Relaxed structures: TaSiC2

One point defect at a time was put into TaSiC2: C-on-Si antisite; Ta vacancy. The perfect cell has 28 atoms. Its lattice was held, and the atoms relaxed.

A neutral C-on-Si antisite in TaSiC2 (R3m), 28-atom cell, relaxed in r2SCAN (VASP):
{"group": "R3", "cell": {"a": 8.473, "c": 16.597}, "sites": [["C", "3a", 0, 0, 0.0895], ["C", "3a", 0, 0, 0.1838], ["C", "3a", 0, 0, 0.7235], ["C", "9b", 0.046, 0.8077, 0.8739], ["C", "9b", 0.0547, 0.8142, 0.3894], ["C", "9b", 0.1442, 0.427, 0.2073], ["C", "9b", 0.1645, 0.4561, 0.7236], ["Si", "9b", 0.0496, 0.8057, 0.7565], ["Si", "9b", 0.1465, 0.4233, 0.0875], ["Ta", "3a", 0, 0, 0.5915], ["Ta", "9b", 0.0448, 0.8228, 0.2562], ["Ta", "9b", 0.1408, 0.4288, 0.593]]}

A neutral C-on-Si antisite in TaSiC2 (R3m), 28-atom cell, relaxed in PBEsol (VASP):
{"group": "R3", "cell": {"a": 8.44, "c": 16.573}, "sites": [["C", "3a", 0, 0, 0.0895], ["C", "3a", 0, 0, 0.1844], ["C", "3a", 0, 0, 0.7235], ["C", "9b", 0.0484, 0.8099, 0.8735], ["C", "9b", 0.0557, 0.8151, 0.3887], ["C", "9b", 0.1437, 0.4263, 0.2072], ["C", "9b", 0.1676, 0.4607, 0.7241], ["Si", "9b", 0.0514, 0.8064, 0.7555], ["Si", "9b", 0.1461, 0.4216, 0.0877], ["Ta", "3a", 0, 0, 0.5922], ["Ta", "9b", 0.0447, 0.8208, 0.2566], ["Ta", "9b", 0.1431, 0.4284, 0.5934]]}
